Relaxed structures: HgGaTeI

In HgGaTeI, a fraction x of the Te atoms was replaced by Se. Every composition used one cell of 12 atoms with 3 of these sites, and the atoms and the lattice relaxed.

HgGaTeI (P3m1), relaxed in rVV10 (VASP):
{"group": "P3m1", "cell": {"a": 4.246, "c": 8.874}, "sites": [["Ga", "1a", 0, 0, 0.7195], ["Hg", "1a", 0, 0, 0.0079], ["I", "1c", "2/3", "1/3", 0.2167], ["Te", "1b", "1/3", "2/3", 0.5804]]}

HgGaTeI (P3m1), relaxed in PBEsol+D4 (our DFT code):
{"group": "P3m1", "cell": {"a": 4.09, "c": 8.623}, "sites": [["Ga", "1a", 0, 0, 0.2785], ["Hg", "1a", 0, 0, 0.9909], ["I", "1c", "2/3", "1/3", 0.7846], ["Te", "1b", "1/3", "2/3", 0.4213]]}

HgGaTeI (P3m1), relaxed in LDA (CP2K):
{"group": "P3m1", "cell": {"a": 4.105, "c": 8.719}, "sites": [["Ga", "1a", 0, 0, 0.7235], ["Hg", "1a", 0, 0, 0.0075], ["I", "1c", "2/3", "1/3", 0.2104], ["Te", "1b", "1/3", "2/3", 0.5833]]}

Hg3Ga3Te2SeI3 (P31m), relaxed in rVV10 (VASP):
{"group": "P31m", "cell": {"a": 7.219, "c": 8.894}, "sites": [["Ga", "3c", 0, 0.6776, 0.7177], ["Hg", "3c", 0, 0.6679, 0.0052], ["I", "3c", 0, 0.3329, 0.2182], ["Se", "1a", 0, 0, 0.5974], ["Te", "2b", "1/3", "2/3", 0.5766]]}

Hg3Ga3Te2SeI3 (P31m), relaxed in r2SCAN+D3(BJ) (our DFT code):
{"group": "P31m", "cell": {"a": 7.035, "c": 8.997}, "sites": [["Ga", "3c", 0, 0.3217, 0.724], ["Hg", "3c", 0, 0.3311, 0.0003], ["I", "3c", 0, 0.6659, 0.2064], ["Se", "1a", 0, 0, 0.6071], ["Te", "2b", "1/3", "2/3", 0.5872]]}

Hg3Ga3Te2SeI3 (P31m), relaxed in PBEsol+D4 (our DFT code):
{"group": "P31m", "cell": {"a": 6.952, "c": 8.651}, "sites": [["Ga", "3c", 0, 0.6784, 0.2804], ["Hg", "3c", 0, 0.668, 0.9939], ["I", "3c", 0, 0.3334, 0.7833], ["Se", "1a", 0, 0, 0.4048], ["Te", "2b", "1/3", "2/3", 0.4244]]}

Hg3Ga3Te2SeI3 (P31m), relaxed in LDA (CP2K):
{"group": "P31m", "cell": {"a": 6.977, "c": 8.76}, "sites": [["Ga", "3c", 0, 0.3216, 0.2781], ["Hg", "3c", 0, 0.3319, 0.9957], ["I", "3c", 0, 0.6661, 0.7886], ["Se", "1a", 0, 0, 0.3997], ["Te", "2b", "1/3", "2/3", 0.4196]]}

Hg3Ga3TeSe2I3 (P31m), relaxed in rVV10 (VASP):
{"group": "P31m", "cell": {"a": 7.092, "c": 8.873}, "sites": [["Ga", "3c", 0, 0.6566, 0.715], ["Hg", "3c", 0, 0.6657, 0.0031], ["I", "3c", 0, 0.3345, 0.2209], ["Se", "2b", "1/3", "2/3", 0.5929], ["Te", "1a", 0, 0, 0.5709]]}

Hg3Ga3TeSe2I3 (P31m), relaxed in r2SCAN+D3(BJ) (our DFT code):
{"group": "P31m", "cell": {"a": 6.912, "c": 8.962}, "sites": [["Ga", "3c", 0, 0.3441, 0.7211], ["Hg", "3c", 0, 0.3354, 0.9985], ["I", "3c", 0, 0.6669, 0.2093], ["Se", "2b", "1/3", "2/3", 0.6027], ["Te", "1a", 0, 0, 0.5816]]}

Hg3Ga3TeSe2I3 (P31m), relaxed in PBEsol+D4 (our DFT code):
{"group": "P31m", "cell": {"a": 6.829, "c": 8.637}, "sites": [["Ga", "3c", 0, 0.6557, 0.283], ["Hg", "3c", 0, 0.6654, 0.9961], ["I", "3c", 0, 0.3339, 0.7806], ["Se", "2b", "1/3", "2/3", 0.4087], ["Te", "1a", 0, 0, 0.4295]]}

HgGaSeI (P3m1), relaxed in HSE06+D3 (VASP):
{"group": "P3m1", "cell": {"a": 3.934, "c": 8.998}, "sites": [["Ga", "1a", 0, 0, 0.2805], ["Hg", "1a", 0, 0, 0.0027], ["I", "1c", "2/3", "1/3", 0.7924], ["Se", "1b", "1/3", "2/3", 0.3997]]}

HgGaSeI (P3m1), relaxed in rVV10 (VASP):
{"group": "P3m1", "cell": {"a": 4.028, "c": 8.795}, "sites": [["Ga", "1a", 0, 0, 0.2886], ["Hg", "1a", 0, 0, 0.9981], ["I", "1c", "2/3", "1/3", 0.7748], ["Se", "1b", "1/3", "2/3", 0.4139]]}

HgGaSeI (P3m1), relaxed in r2SCAN+D3(BJ) (our DFT code):
{"group": "P3m1", "cell": {"a": 3.924, "c": 8.867}, "sites": [["Ga", "1a", 0, 0, 0.7172], ["Hg", "1a", 0, 0, 0.9975], ["I", "1c", "2/3", "1/3", 0.214], ["Se", "1b", "1/3", "2/3", 0.5959]]}

HgGaSeI (P3m1), relaxed in PBEsol+D4 (our DFT code):
{"group": "P3m1", "cell": {"a": 3.877, "c": 8.566}, "sites": [["Ga", "1a", 0, 0, 0.7134], ["Hg", "1a", 0, 0, 0.0025], ["I", "1b", "1/3", "2/3", 0.2237], ["Se", "1c", "2/3", "1/3", 0.585]]}
